Relaxed structures: CV2

The amount of Bi in CV2 was varied, by putting it in place of one V atom in cells of 27, 18 and 9 atoms. In each cell the atoms and the lattice relaxed.

CV2 (P-3m1), relaxed in r2SCAN+SOC:
{"group": "P-3m1", "cell": {"a": 2.877, "c": 4.502}, "sites": [["C", "1a", 0, 0, 0], ["V", "2d", "1/3", "2/3", 0.2543]]}

Bi substituting for V in CV2 (P-3m1), 5.56% Bi, relaxed in r2SCAN:
{"group": "R3m", "cell": {"a": 8.704, "c": 13.827}, "sites": [["Bi", "3a", 0, 0, 0.0024], ["C", "9b", 0.1055, 0.5527, 0.5499], ["C", "9b", 0.1104, 0.5552, 0.2197], ["C", "9b", 0.1109, 0.2218, 0.2238], ["V", "3a", 0, 0, 0.3098], ["V", "3a", 0, 0, 0.6349], ["V", "9b", 0.2202, 0.4404, 0.8119], ["V", "9b", 0.2209, 0.1105, 0.8017], ["V", "9b", 0.2222, 0.4444, 0.1372], ["V", "18c", 0.0015, 0.3344, 0.3034]]}

Bi substituting for V in CV2 (P-3m1), 5.56% Bi, relaxed in PBEsol:
{"group": "R3m", "cell": {"a": 8.65, "c": 13.766}, "sites": [["Bi", "3a", 0, 0, 0.0028], ["C", "9b", 0.1063, 0.5532, 0.5504], ["C", "9b", 0.1105, 0.5552, 0.2194], ["C", "9b", 0.1109, 0.2218, 0.2238], ["V", "3a", 0, 0, 0.3092], ["V", "3a", 0, 0, 0.6343], ["V", "9b", 0.2202, 0.4404, 0.8121], ["V", "9b", 0.2206, 0.1103, 0.8019], ["V", "9b", 0.222, 0.4439, 0.1374], ["V", "18c", 0.0014, 0.3346, 0.3031]]}

Bi substituting for V in CV2 (P-3m1), 5.56% Bi, relaxed in r2SCAN+SOC:
{"group": "R3m", "cell": {"a": 8.702, "c": 13.841}, "sites": [["Bi", "3a", 0, 0, 0.0036], ["C", "9b", 0.1058, 0.5529, 0.5495], ["C", "9b", 0.1103, 0.5552, 0.2196], ["C", "9b", 0.1109, 0.2219, 0.224], ["V", "3a", 0, 0, 0.31], ["V", "3a", 0, 0, 0.6347], ["V", "9b", 0.2203, 0.4405, 0.8122], ["V", "9b", 0.2209, 0.1104, 0.8015], ["V", "9b", 0.2222, 0.4444, 0.1373], ["V", "18c", 0, 0.3323, 0.6366]]}

Bi substituting for V in CV2 (P-3m1), 5.56% Bi, relaxed in HSE06:
{"group": "R3m", "cell": {"a": 8.62, "c": 13.734}, "sites": [["Bi", "3a", 0, 0, 0.0026], ["C", "9b", 0.1051, 0.5526, 0.5498], ["C", "9b", 0.1105, 0.5553, 0.2195], ["C", "9b", 0.1108, 0.2216, 0.2242], ["V", "3a", 0, 0, 0.311], ["V", "3a", 0, 0, 0.6345], ["V", "9b", 0.2203, 0.4405, 0.8119], ["V", "9b", 0.2205, 0.1102, 0.8013], ["V", "9b", 0.2221, 0.4442, 0.1369], ["V", "18c", 0.0002, 0.3324, 0.6369]]}

Bi substituting for V in CV2 (P-3m1), 8.33% Bi, relaxed in r2SCAN:
{"group": "P31m", "cell": {"a": 5.012, "c": 9.759}, "sites": [["Bi", "1a", 0, 0, 0.1884], ["C", "3c", 0, 0.6528, 0.9705], ["C", "3c", 0, 0.671, 0.5147], ["V", "1a", 0, 0, 0.6269], ["V", "2b", "1/3", "2/3", 0.0893], ["V", "2b", "1/3", "2/3", 0.6314], ["V", "3c", 0, 0.3217, 0.8611], ["V", "3c", 0, 0.3452, 0.4014]]}

Bi substituting for V in CV2 (P-3m1), 8.33% Bi, relaxed in PBEsol:
{"group": "P31m", "cell": {"a": 4.986, "c": 9.584}, "sites": [["Bi", "1a", 0, 0, 0.1838], ["C", "3c", 0, 0.6548, 0.9741], ["C", "3c", 0, 0.671, 0.5126], ["V", "1a", 0, 0, 0.6262], ["V", "2b", "1/3", "2/3", 0.0948], ["V", "2b", "1/3", "2/3", 0.6299], ["V", "3c", 0, 0.3223, 0.8624], ["V", "3c", 0, 0.3456, 0.3977]]}

Bi substituting for V in CV2 (P-3m1), 8.33% Bi, relaxed in r2SCAN+SOC:
{"group": "P31m", "cell": {"a": 5.011, "c": 9.789}, "sites": [["Bi", "1a", 0, 0, 0.1904], ["C", "3c", 0, 0.6525, 0.9696], ["C", "3c", 0, 0.6709, 0.5152], ["V", "1a", 0, 0, 0.627], ["V", "2b", "1/3", "2/3", 0.0878], ["V", "2b", "1/3", "2/3", 0.6316], ["V", "3c", 0, 0.3214, 0.8607], ["V", "3c", 0, 0.3449, 0.4024]]}

Bi substituting for V in CV2 (P-3m1), 8.33% Bi, relaxed in HSE06:
{"group": "P31m", "cell": {"a": 4.96, "c": 9.778}, "sites": [["Bi", "1a", 0, 0, 0.19], ["C", "3c", 0, 0.6535, 0.9681], ["C", "3c", 0, 0.6713, 0.5163], ["V", "1a", 0, 0, 0.6274], ["V", "2b", "1/3", "2/3", 0.086], ["V", "2b", "1/3", "2/3", 0.6324], ["V", "3c", 0, 0.3223, 0.8602], ["V", "3c", 0, 0.3448, 0.4039]]}

Bi substituting for V in CV2 (P-3m1), 16.7% Bi, relaxed in r2SCAN:
9
Lattice="-4.3563 2.5151 0 -4.3563 -2.5151 0 2.9042 0 5.2917" pbc="T T T"
V -1.452 -0.838 0.989
V -2.904 1.677 1.009
Bi -4.356 -0.838 2.015
V -2.811 -1.657 4.104
V -1.482 0.748 4.104
V -4.42 0.909 4.104
C -2.976 0.019 5.142
C 0.052 0.053 5.142
C -1.432 2.444 5.142

Bi substituting for V in CV2 (P-3m1), 16.7% Bi, relaxed in PBEsol:
9
Lattice="-4.3335 2.5019 0 -4.3335 -2.5019 0 2.889 0 5.1263" pbc="T T T"
V -1.444 -0.834 1.005
V -2.889 1.668 1.022
Bi -4.333 -0.834 1.898
V -2.796 -1.662 3.947
V -1.486 0.75 3.947
V -4.385 0.912 3.947
C -2.951 0.011 4.998
C 0.041 0.048 4.998
C -1.423 2.443 4.998

Bi substituting for V in CV2 (P-3m1), 16.7% Bi, relaxed in r2SCAN+SOC:
9
Lattice="-4.357 2.5155 0 -4.357 -2.5155 0 2.9047 0 5.3166" pbc="T T T"
V -1.452 -0.839 0.982
V -2.905 1.677 1.002
Bi -4.357 -0.839 2.042
V -2.81 -1.655 4.128
V -1.48 0.746 4.128
V -4.423 0.909 4.128
C -2.978 0.02 5.163
C 0.054 0.053 5.163
C -1.433 2.442 5.163

Bi substituting for V in CV2 (P-3m1), 16.7% Bi, relaxed in HSE06:
9
Lattice="-4.3047 2.4853 0 -4.3047 -2.4853 0 2.8698 0 5.3282" pbc="T T T"
V -1.435 -0.828 0.979
V -2.87 1.657 1.004
Bi -4.305 -0.828 2.04
V -2.786 -1.636 4.144
V -1.459 0.746 4.144
V -4.364 0.891 4.144
C -2.937 0.016 5.171
C 0.047 0.05 5.171
C -1.415 2.419 5.171
